Relaxed structures: RbSb2

In RbSb2, every Rb atom was replaced by Na or K. Each began in the structure of RbSb2, and the atoms and the lattice relaxed within its symmetry.

RbSb2 (C2/m), relaxed in r2SCAN (VASP):
{"group": "C2/m", "cell": {"a": 14.084, "b": 4.203, "c": 8.717, "beta": 105.16}, "sites": [["Rb", "4i", 0.1635, 0, 0.6977], ["Sb", "4i", 0.066, 0.5, 0.312], ["Sb", "4i", 0.0957, 0, 0.1088]]}

RbSb2 (C2/m), relaxed in PBE (GPAW):
{"group": "C2/m", "cell": {"a": 14.155, "b": 4.234, "c": 8.714, "beta": 104.1}, "sites": [["Rb", "4i", 0.165, 0, 0.696], ["Sb", "4i", 0.0638, 0.5, 0.3115], ["Sb", "4i", 0.0948, 0, 0.1073]]}

RbSb2 (C2/m), relaxed in LDA (VASP):
{"group": "C2/m", "cell": {"a": 13.602, "b": 4.141, "c": 8.322, "beta": 104.72}, "sites": [["Rb", "4i", 0.1666, 0, 0.7004], ["Sb", "4i", 0.0633, 0.5, 0.3213], ["Sb", "4i", 0.0978, 0, 0.1104]]}

NaSb2 (C2/m), unstable to distortion according to a learned potential, relaxed in r2SCAN (VASP):
{"group": "C2/m", "cell": {"a": 11.755, "b": 4.089, "c": 8.339, "beta": 94.24}, "sites": [["Na", "4i", 0.141, 0, 0.6609], ["Sb", "4i", 0.0862, 0.5, 0.3001], ["Sb", "4i", 0.1156, 0, 0.0688]]}

NaSb2 (C2/m), unstable to distortion according to a learned potential, relaxed in PBE (GPAW):
{"group": "C2/m", "cell": {"a": 11.67, "b": 4.1, "c": 8.39, "beta": 93.2}, "sites": [["Na", "4i", 0.1432, 0, 0.6563], ["Sb", "4i", 0.0841, 0.5, 0.3], ["Sb", "4i", 0.1168, 0, 0.0678]]}

NaSb2 (C2/m), unstable to distortion according to a learned potential, relaxed in LDA (CP2K):
{"group": "C2/m", "cell": {"a": 11.24, "b": 4.006, "c": 8.177, "beta": 92.35}, "sites": [["Na", "4i", 0.1426, 0, 0.6554], ["Sb", "4i", 0.0846, 0.5, 0.3034], ["Sb", "4i", 0.1204, 0, 0.066]]}

KSb2 (C2/m), relaxed in r2SCAN (VASP):
{"group": "C2/m", "cell": {"a": 13.464, "b": 4.169, "c": 8.569, "beta": 103.95}, "sites": [["K", "4i", 0.1609, 0, 0.6934], ["Sb", "4i", 0.0688, 0.5, 0.3151], ["Sb", "4i", 0.1, 0, 0.1056]]}

KSb2 (C2/m), relaxed in PBE (GPAW):
{"group": "C2/m", "cell": {"a": 13.506, "b": 4.189, "c": 8.566, "beta": 102.31}, "sites": [["K", "4i", 0.1614, 0, 0.6896], ["Sb", "4i", 0.0679, 0.5, 0.3137], ["Sb", "4i", 0.0995, 0, 0.1014]]}

KSb2 (C2/m), relaxed in LDA (VASP):
{"group": "C2/m", "cell": {"a": 13.014, "b": 4.097, "c": 8.205, "beta": 102.99}, "sites": [["K", "4i", 0.1623, 0, 0.693], ["Sb", "4i", 0.068, 0.5, 0.3227], ["Sb", "4i", 0.1027, 0, 0.1034]]}

KSb2 (C2/m), held on the lattice of RbSb2, relaxed in r2SCAN (VASP):
{"group": "C2/m", "cell": {"a": 14.084, "b": 4.203, "c": 8.717, "beta": 105.16}, "sites": [["K", "4i", 0.1627, 0, 0.6924], ["Sb", "4i", 0.0666, 0.5, 0.3129], ["Sb", "4i", 0.0962, 0, 0.1084]]}

KSb2 (C2/m), held on the lattice of RbSb2, relaxed in PBE (GPAW):
{"group": "C2/m", "cell": {"a": 14.154, "b": 4.234, "c": 8.715, "beta": 104.11}, "sites": [["K", "4i", 0.163, 0, 0.69], ["Sb", "4i", 0.0657, 0.5, 0.3121], ["Sb", "4i", 0.0957, 0, 0.1058]]}

KSb2 (C2/m), held on the lattice of RbSb2, relaxed in LDA (CP2K):
{"group": "C2/m", "cell": {"a": 13.617, "b": 4.138, "c": 8.356, "beta": 104.15}, "sites": [["K", "4i", 0.1645, 0, 0.6949], ["Sb", "4i", 0.0666, 0.5, 0.3196], ["Sb", "4i", 0.0984, 0, 0.1064]]}
